Relaxed structures: ZrSnPt3Se10

In ZrSnPt3Se10, every Zr atom was replaced by Ti, Mo or Hf. Each began in the structure of ZrSnPt3Se10, and the atoms and the lattice relaxed within its symmetry.

ZrSnPt3Se10 (P3m1), relaxed in r2SCAN+rVV10:
{"group": "P3m1", "cell": {"a": 3.757, "c": 28.101}, "sites": [["Pt", "1a", 0, 0, 0.0004], ["Pt", "1a", 0, 0, 0.183], ["Pt", "1a", 0, 0, 0.8177], ["Se", "1b", "1/3", "2/3", 0.046], ["Se", "1b", "1/3", "2/3", 0.2289], ["Se", "1b", "1/3", "2/3", 0.4448], ["Se", "1b", "1/3", "2/3", 0.6676], ["Se", "1b", "1/3", "2/3", 0.8631], ["Se", "1c", "2/3", "1/3", 0.1376], ["Se", "1c", "2/3", "1/3", 0.3319], ["Se", "1c", "2/3", "1/3", 0.5537], ["Se", "1c", "2/3", "1/3", 0.7717], ["Se", "1c", "2/3", "1/3", 0.9547], ["Sn", "1a", 0, 0, 0.6104], ["Zr", "1a", 0, 0, 0.3885]]}

TiSnPt3Se10 (P3m1), relaxed in rVV10:
{"group": "P3m1", "cell": {"a": 3.805, "c": 27.648}, "sites": [["Pt", "1a", 0, 0, 0.0021], ["Pt", "1a", 0, 0, 0.1896], ["Pt", "1a", 0, 0, 0.814], ["Se", "1b", "1/3", "2/3", 0.0501], ["Se", "1b", "1/3", "2/3", 0.2377], ["Se", "1b", "1/3", "2/3", 0.4409], ["Se", "1b", "1/3", "2/3", 0.666], ["Se", "1b", "1/3", "2/3", 0.8617], ["Se", "1c", "2/3", "1/3", 0.1419], ["Se", "1c", "2/3", "1/3", 0.3354], ["Se", "1c", "2/3", "1/3", 0.5464], ["Se", "1c", "2/3", "1/3", 0.7657], ["Se", "1c", "2/3", "1/3", 0.9541], ["Sn", "1a", 0, 0, 0.6058], ["Ti", "1a", 0, 0, 0.3888]]}

MoSnPt3Se10 (P3m1), unstable to distortion according to a learned potential, relaxed in rVV10:
{"group": "P3m1", "cell": {"a": 3.78, "c": 27.812}, "sites": [["Mo", "1a", 0, 0, 0.3892], ["Pt", "1a", 0, 0, 0.0023], ["Pt", "1a", 0, 0, 0.1912], ["Pt", "1a", 0, 0, 0.8132], ["Se", "1b", "1/3", "2/3", 0.0505], ["Se", "1b", "1/3", "2/3", 0.2395], ["Se", "1b", "1/3", "2/3", 0.4431], ["Se", "1b", "1/3", "2/3", 0.6641], ["Se", "1b", "1/3", "2/3", 0.8611], ["Se", "1c", "2/3", "1/3", 0.1432], ["Se", "1c", "2/3", "1/3", 0.3352], ["Se", "1c", "2/3", "1/3", 0.5445], ["Se", "1c", "2/3", "1/3", 0.7647], ["Se", "1c", "2/3", "1/3", 0.9541], ["Sn", "1a", 0, 0, 0.6041]]}

HfSnPt3Se10 (P3m1), relaxed in rVV10:
{"group": "P3m1", "cell": {"a": 3.834, "c": 27.883}, "sites": [["Hf", "1a", 0, 0, 0.3893], ["Pt", "1a", 0, 0, 0.1834], ["Pt", "1a", 0, 0, 0.8159], ["Pt", "1a", 0, 0, 0.9995], ["Se", "1b", "1/3", "2/3", 0.0465], ["Se", "1b", "1/3", "2/3", 0.2306], ["Se", "1b", "1/3", "2/3", 0.4454], ["Se", "1b", "1/3", "2/3", 0.6712], ["Se", "1b", "1/3", "2/3", 0.8627], ["Se", "1c", "2/3", "1/3", 0.1366], ["Se", "1c", "2/3", "1/3", 0.3325], ["Se", "1c", "2/3", "1/3", 0.5532], ["Se", "1c", "2/3", "1/3", 0.7686], ["Se", "1c", "2/3", "1/3", 0.9525], ["Sn", "1a", 0, 0, 0.6119]]}
